Relaxed structures: Ba3HfZr2P6

In Ba3HfZr2P6, every P atom was replaced by As or Sb. Each began in the structure of Ba3HfZr2P6, and the atoms and the lattice relaxed within its symmetry.

Ba3HfZr2P6 (C2/m), relaxed in BEEF-vdW (VASP):
{"group": "C2/m", "cell": {"a": 6.899, "b": 11.954, "c": 7.595, "beta": 107.63}, "sites": [["Ba", "2a", 0, 0, 0], ["Ba", "4g", 0, 0.3326, 0], ["Hf", "2d", 0, 0.5, 0.5], ["P", "4i", 0.2348, 0, 0.6971], ["P", "8j", 0.231, 0.3345, 0.6966], ["Zr", "4h", 0, 0.1665, 0.5]]}

Ba3HfZr2P6 (C2/m), relaxed in r2SCAN+SOC (our DFT code):
{"group": "C2/m", "cell": {"a": 6.899, "b": 11.949, "c": 7.592, "beta": 107.63}, "sites": [["Ba", "2a", 0, 0, 0], ["Ba", "4g", 0, 0.3326, 0], ["Hf", "2d", 0, 0.5, 0.5], ["P", "4i", 0.2348, 0, 0.6966], ["P", "8j", 0.2308, 0.3346, 0.6961], ["Zr", "4h", 0, 0.1665, 0.5]]}

Ba3HfZr2P6 (C2/m), relaxed in HISS (our DFT code):
{"group": "C2/m", "cell": {"a": 6.89, "b": 11.934, "c": 7.559, "beta": 107.69}, "sites": [["Ba", "2a", 0, 0, 0], ["Ba", "4g", 0, 0.3328, 0], ["Hf", "2d", 0, 0.5, 0.5], ["P", "4i", 0.234, 0, 0.6969], ["P", "8j", 0.2313, 0.3342, 0.6965], ["Zr", "4h", 0, 0.1666, 0.5]]}

Ba3HfZr2As6 (C2/m), relaxed in PBEsol (our DFT code):
{"group": "C2/m", "cell": {"a": 6.975, "b": 12.081, "c": 7.689, "beta": 107.58}, "sites": [["As", "4i", 0.2357, 0, 0.7007], ["As", "8j", 0.2324, 0.3343, 0.7001], ["Ba", "2a", 0, 0, 0], ["Ba", "4g", 0, 0.3325, 0], ["Hf", "2d", 0, 0.5, 0.5], ["Zr", "4h", 0, 0.1665, 0.5]]}

Ba3HfZr2As6 (C2/m), relaxed in BEEF-vdW (VASP):
{"group": "C2/m", "cell": {"a": 7.124, "b": 12.342, "c": 7.803, "beta": 107.72}, "sites": [["As", "4i", 0.2356, 0, 0.6996], ["As", "8j", 0.2319, 0.3345, 0.699], ["Ba", "2a", 0, 0, 0], ["Ba", "4g", 0, 0.3325, 0], ["Hf", "2d", 0, 0.5, 0.5], ["Zr", "4h", 0, 0.1665, 0.5]]}

Ba3HfZr2As6 (C2/m), relaxed in r2SCAN+SOC (our DFT code):
{"group": "C2/m", "cell": {"a": 7.096, "b": 12.29, "c": 7.763, "beta": 107.73}, "sites": [["As", "4i", 0.2355, 0, 0.6991], ["As", "8j", 0.2316, 0.3345, 0.6985], ["Ba", "2a", 0, 0, 0], ["Ba", "4g", 0, 0.3325, 0], ["Hf", "2d", 0, 0.5, 0.5], ["Zr", "4h", 0, 0.1665, 0.5]]}

Ba3HfZr2As6 (C2/m), relaxed in HSE06 (our DFT code):
{"group": "C2/m", "cell": {"a": 7.078, "b": 12.264, "c": 7.749, "beta": 107.74}, "sites": [["As", "4i", 0.2347, 0, 0.6995], ["As", "8j", 0.2323, 0.3341, 0.6991], ["Ba", "2a", 0, 0, 0], ["Ba", "4g", 0, 0.3327, 0], ["Hf", "2d", 0, 0.5, 0.5], ["Zr", "4h", 0, 0.1665, 0.5]]}

Ba3HfZr2As6 (C2/m), relaxed in HISS (our DFT code):
{"group": "C2/m", "cell": {"a": 7.086, "b": 12.275, "c": 7.738, "beta": 107.78}, "sites": [["As", "4i", 0.2347, 0, 0.6992], ["As", "8j", 0.2321, 0.3341, 0.6988], ["Ba", "2a", 0, 0, 0], ["Ba", "4g", 0, 0.3327, 0], ["Hf", "2d", 0, 0.5, 0.5], ["Zr", "4h", 0, 0.1665, 0.5]]}

Ba3HfZr2Sb6 (C2/m), relaxed in PBEsol (our DFT code):
{"group": "C2/m", "cell": {"a": 7.432, "b": 12.865, "c": 8.167, "beta": 107.61}, "sites": [["Ba", "2a", 0, 0, 0], ["Ba", "4g", 0, 0.3323, 0], ["Hf", "2d", 0, 0.5, 0.5], ["Sb", "4i", 0.2364, 0, 0.7029], ["Sb", "8j", 0.233, 0.3342, 0.702], ["Zr", "4h", 0, 0.1664, 0.5]]}

Ba3HfZr2Sb6 (C2/m), relaxed in BEEF-vdW (VASP):
{"group": "C2/m", "cell": {"a": 7.601, "b": 13.161, "c": 8.297, "beta": 107.74}, "sites": [["Ba", "2a", 0, 0, 0], ["Ba", "4g", 0, 0.3322, 0], ["Hf", "2d", 0, 0.5, 0.5], ["Sb", "4i", 0.2362, 0, 0.7016], ["Sb", "8j", 0.2325, 0.3344, 0.7007], ["Zr", "4h", 0, 0.1664, 0.5]]}

Ba3HfZr2Sb6 (C2/m), relaxed in r2SCAN+SOC (our DFT code):
{"group": "C2/m", "cell": {"a": 7.58, "b": 13.127, "c": 8.245, "beta": 107.83}, "sites": [["Ba", "2a", 0, 0, 0], ["Ba", "4g", 0, 0.3322, 0], ["Hf", "2d", 0, 0.5, 0.5], ["Sb", "4i", 0.2363, 0, 0.7012], ["Sb", "8j", 0.2323, 0.3345, 0.7004], ["Zr", "4h", 0, 0.1664, 0.5]]}

Ba3HfZr2Sb6 (C2/m), relaxed in HSE06 (our DFT code):
{"group": "C2/m", "cell": {"a": 7.545, "b": 13.07, "c": 8.236, "beta": 107.78}, "sites": [["Ba", "2a", 0, 0, 0], ["Ba", "4g", 0, 0.3325, 0], ["Hf", "2d", 0, 0.5, 0.5], ["Sb", "4i", 0.2355, 0, 0.7014], ["Sb", "8j", 0.2328, 0.334, 0.7008], ["Zr", "4h", 0, 0.1664, 0.5]]}

Ba3HfZr2Sb6 (C2/m), relaxed in HISS (our DFT code):
{"group": "C2/m", "cell": {"a": 7.557, "b": 13.092, "c": 8.226, "beta": 107.85}, "sites": [["Ba", "2a", 0, 0, 0], ["Ba", "4g", 0, 0.3325, 0], ["Hf", "2d", 0, 0.5, 0.5], ["Sb", "4i", 0.2355, 0, 0.7011], ["Sb", "8j", 0.2327, 0.3341, 0.7005], ["Zr", "4h", 0, 0.1664, 0.5]]}

Ba3HfZr2As6 (C2/m), held on the lattice of Ba3HfZr2P6, relaxed in r2SCAN (our DFT code):
{"group": "C2/m", "cell": {"a": 6.897, "b": 11.951, "c": 7.595, "beta": 107.64}, "sites": [["As", "4i", 0.2364, 0, 0.7025], ["As", "8j", 0.2328, 0.3344, 0.7016], ["Ba", "2a", 0, 0, 0], ["Ba", "4g", 0, 0.3324, 0], ["Hf", "2d", 0, 0.5, 0.5], ["Zr", "4h", 0, 0.1665, 0.5]]}

Ba3HfZr2As6 (C2/m), held on the lattice of Ba3HfZr2P6, relaxed in PBEsol (our DFT code):
{"group": "C2/m", "cell": {"a": 6.776, "b": 11.739, "c": 7.51, "beta": 107.5}, "sites": [["As", "4i", 0.2369, 0, 0.7045], ["As", "8j", 0.2337, 0.3342, 0.7036], ["Ba", "2a", 0, 0, 0], ["Ba", "4g", 0, 0.3324, 0], ["Hf", "2d", 0, 0.5, 0.5], ["Zr", "4h", 0, 0.1664, 0.5]]}

Ba3HfZr2As6 (C2/m), held on the lattice of Ba3HfZr2P6, relaxed in BEEF-vdW (VASP):
{"group": "C2/m", "cell": {"a": 6.899, "b": 11.954, "c": 7.595, "beta": 107.63}, "sites": [["As", "4i", 0.2367, 0, 0.7036], ["As", "8j", 0.2333, 0.3343, 0.7027], ["Ba", "2a", 0, 0, 0], ["Ba", "4g", 0, 0.3324, 0], ["Hf", "2d", 0, 0.5, 0.5], ["Zr", "4h", 0, 0.1664, 0.5]]}

Ba3HfZr2As6 (C2/m), held on the lattice of Ba3HfZr2P6, relaxed in r2SCAN+SOC (our DFT code):
{"group": "C2/m", "cell": {"a": 6.9, "b": 11.949, "c": 7.591, "beta": 107.63}, "sites": [["As", "4i", 0.2365, 0, 0.7025], ["As", "8j", 0.2327, 0.3344, 0.7016], ["Ba", "2a", 0, 0, 0], ["Ba", "4g", 0, 0.3323, 0], ["Hf", "2d", 0, 0.5, 0.5], ["Zr", "4h", 0, 0.1665, 0.5]]}

Ba3HfZr2As6 (C2/m), held on the lattice of Ba3HfZr2P6, relaxed in HSE06 (our DFT code):
{"group": "C2/m", "cell": {"a": 6.881, "b": 11.921, "c": 7.564, "beta": 107.67}, "sites": [["As", "4i", 0.2358, 0, 0.7031], ["As", "8j", 0.2335, 0.334, 0.7025], ["Ba", "2a", 0, 0, 0], ["Ba", "4g", 0, 0.3326, 0], ["Hf", "2d", 0, 0.5, 0.5], ["Zr", "4h", 0, 0.1665, 0.5]]}

Ba3HfZr2As6 (C2/m), held on the lattice of Ba3HfZr2P6, relaxed in HISS (our DFT code):
{"group": "C2/m", "cell": {"a": 6.889, "b": 11.933, "c": 7.559, "beta": 107.69}, "sites": [["As", "4i", 0.2357, 0, 0.7026], ["As", "8j", 0.2332, 0.3341, 0.702], ["Ba", "2a", 0, 0, 0], ["Ba", "4g", 0, 0.3326, 0], ["Hf", "2d", 0, 0.5, 0.5], ["Zr", "4h", 0, 0.1665, 0.5]]}
